Zr3S (I-4)

The starting structure is a calculated one from the Alexandria database (agm003296539).

The geometry is from r2SCAN (our DFT code, 500 eV cutoff) under symmetry constraints. Single-point runs followed with the hybrid HSE06 (our DFT code). Values from PBEsol (our DFT code) and the machine-learned potential PET-OMat-S follow a separate relaxation.

Computing times, on virtual CPUs of a shared AMD EPYC server
Method | k-points | One run
r2SCAN (our DFT code) | 6×6×6 | 2.5 min on 1 CPU
r2SCAN (VASP) | 6×6×6 | not given
PBEsol (our DFT code) | 6×6×6 | 2.6 min on 2 CPUs
r2SCAN+SOC (our DFT code) | 6×6×6 | 1.9 min on 4 CPUs
mBEEF (VASP) | 6×6×6 | not given
HSE06 (our DFT code) | 6×6×6 | 75 s on 16 CPUs
PET-OMat-S | n/a | under 1 s on 1 CPU
One run is the wall time to compute the 16-atom cell from scratch, at fixed geometry with those k-points, plus any analysis of its bands, orbitals and charges, which differs between methods.

The formation energy's elemental references include the S8 molecule. HSE06 tends to make a metal's bands too wide and its moments too large, so a GGA is often nearer to measurement. The density of states is a broadened average over interpolated bands, and can be 20% or more from the value at the Fermi level itself.

data_Zr3S
_symmetry_space_group_name_H-M 'I-4'
_symmetry_Int_Tables_number 82
_cell_length_a 10.882
_cell_length_b 10.882
_cell_length_c 5.266
_cell_angle_alpha 90
_cell_angle_beta 90
_cell_angle_gamma 90
loop_
_atom_site_label
_atom_site_fract_x
_atom_site_fract_y
_atom_site_fract_z
S1 0.2081 0.0396 0.2768
Zr1 0.1363 0.0226 0.7722
Zr2 0.0861 0.395 0.0166
Zr3 0.3203 0.2165 0.0118

Property | Method and value
Formation energy (eV/atom) | r2SCAN gives −0.904, PBEsol gives −0.911, PET-OMat-S gives −0.783
Volume per atom (Å³) | r2SCAN gives 19.49, PBEsol gives 18.75, PET-OMat-S gives 19.47
Bulk modulus (GPa) | PBEsol gives 129, PET-OMat-S gives 114
Density of states within 0.4 eV of E_F (states/eV per atom) | r2SCAN gives 0.74, HSE06 gives 0.59, PBEsol gives 0.81
Shear modulus (GPa) | PBEsol gives 59, PET-OMat-S gives 53
Debye temperature from elasticity (K) | PBEsol gives 368, PET-OMat-S gives 354
Highest phonon at Γ (cm⁻¹) | PBEsol gives 304, PET-OMat-S gives 282

It has no band gap in r2SCAN, and the states at the Fermi level are mainly Zr d. It has none in HSE06 either.

At 0 K, PBEsol finds no imaginary vibration at the zone centre.